Crystal record: CuHg2InSe4 (Cm)

The starting structure is a calculated one, made by putting other elements into a structure from the Materials Project or the Crystallography Open Database and relaxing it with the learned potential PET-OMat.

The geometry is from r2SCAN (our DFT code, 500 eV cutoff) under symmetry constraints. Single-point runs followed with the hybrid HSE06 (VASP). Values from PBEsol (our DFT code) follow a separate relaxation.

Computing times, on virtual CPUs of a shared AMD EPYC server
Method | k-points | One run
r2SCAN (our DFT code) | 6×4×6 | 97 s on 2 CPUs
r2SCAN (VASP) | 6×4×6 | not given
PBEsol (our DFT code) | 6×4×6 | 1.8 min on 1 CPU
MS0 (VASP) | 6×4×6 | not given
HSE06 (VASP) | 3×2×3 | not given
One run is the wall time to compute the 8-atom cell from scratch, at fixed geometry with those k-points, plus any analysis of its bands, orbitals and charges, which differs between methods.

Spin-orbit coupling is left out of the properties listed below, though the crystal holds Hg.

{"space_group": "Cm (No. 8)", "abc_angstrom": [15.745, 4.228, 7.297], "angles": [90, 117.47, 90], "sites": [["Cu", "2a", 0.9981, 0, 0.998], ["Se", "2a", 0.9474, 0, 0.2754], ["Se", "2a", 0.6914, 0, 0.7033], ["Se", "2a", 0.4477, 0, 0.8126], ["Se", "2a", 0.1713, 0, 0.1763], ["In", "2a", 0.5056, 0, 0.5294], ["Hg", "2a", 0.7557, 0, 0.1201], ["Hg", "2a", 0.2603, 0, 0.5785]]}

Property | Method and value
Band gap (eV) | r2SCAN gives 0.00, HSE06 gives 0.27, PBEsol gives 0.00
Formation energy (eV/atom) | r2SCAN gives −0.385, PBEsol gives −0.285
Volume per atom (Å³) | r2SCAN gives 26.94, PBEsol gives 26.30
Bulk modulus (GPa) | PBEsol gives 53
Shear modulus (GPa) | PBEsol gives 17
Debye temperature from elasticity (K) | PBEsol gives 175

It has no band gap in r2SCAN.

At 0 K, PBEsol finds no imaginary vibration at the zone centre.